Crystal record: Sc2Co3Pd3 (P63/mmc)

The starting structure is that of ZrPd3 (P63/mmc), with the Pd on one of its sites replaced by Co, and Zr replaced by Sc.

Method
VASP relaxed the atoms and the lattice in PBE, with PBE PAW potentials (Sc_sv, Co, Pd), a 520 eV cutoff, Gaussian smearing of 0.1 eV and 6×6×3 k-points along the computed cell's own vectors. The spins are collinear and spin–orbit coupling is left out, so no moment has an orbital part. An atom's moment is the part within a sphere round it, so the atoms' moments needn't add up to the cell's. In a test, such moments on V to Ni lay typically 0.2 to 0.4 μB from measured ordered moments. In a test, a search of spin orders like the one below ended with antiparallel spins for three in four known antiferromagnets, and with parallel ones for seven in eight ferromagnets.

Computing times, on virtual CPUs of a shared Intel Xeon server
Method | k-points | Work | Runs | Total CPU time
PBE (VASP) | 6×6×3 | 1 cell of 16 atoms, relaxed | 4 | 79 min
A total includes any relaxation, mostly from another method's geometry, and further runs for band edges, spin states, other properties or references, whose cells and meshes can differ.

The PBE formation energy is against the pure elements, each relaxed by the same method, and has no fitted corrections. In a test on known compounds, such values lay typically 0.05 eV per atom from measured enthalpies, and over 0.18 in one case of ten. It doesn't show whether the crystal is stable against other compounds.

Results
Net spin moment of the 16-atom cell: PBE gives 8.53 μB
Formation energy: PBE gives −0.372 eV/atom
Volume: PBE gives 14.74 Å³ per atom

In PBE the state given has parallel spins, and no gap or one of under 0.1 eV. Its spins started with sizes of 2.5 μB on Co. The crystal was first relaxed from a start with parallel spins, and two other patterns of signs were then tried at that geometry. The first state is the one given. The nearest other had antiparallel spins that cancel, and lay 61 meV per atom of Co above it. An order that wasn't tried may lie lower. The relaxation kept the symmetry of the atoms and their starting spins. Any distortions of under 0.02 Å were then averaged out.

Structure
The crystal is hexagonal (P63/mmc). Its 16-atom cell in extended XYZ format, in Å:
16
Lattice="5.4986 0 0 -2.7493 4.7619 0 0 0 9.008" pbc="T T T"
Sc 2.749 1.587 6.756
Sc 0 3.175 2.252
Sc 0 0 4.504
Sc 0 0 0
Co 1.375 2.381 0
Co 2.749 0 4.504
Co -1.375 2.381 0
Co -1.375 2.381 4.504
Co 1.375 2.381 4.504
Co 2.749 0 0
Pd 2.749 3.131 2.252
Pd -1.337 3.946 6.756
Pd 1.337 3.946 6.756
Pd 1.413 0.816 2.252
Pd 4.086 0.816 2.252
Pd 0 1.631 6.756

Spin moments in μB, in the same order of atoms:
PBE: −0.16 −0.16 −0.16 −0.16 1.50 1.50 1.50 1.50 1.50 1.50 0.08 0.08 0.08 0.08 0.08 0.08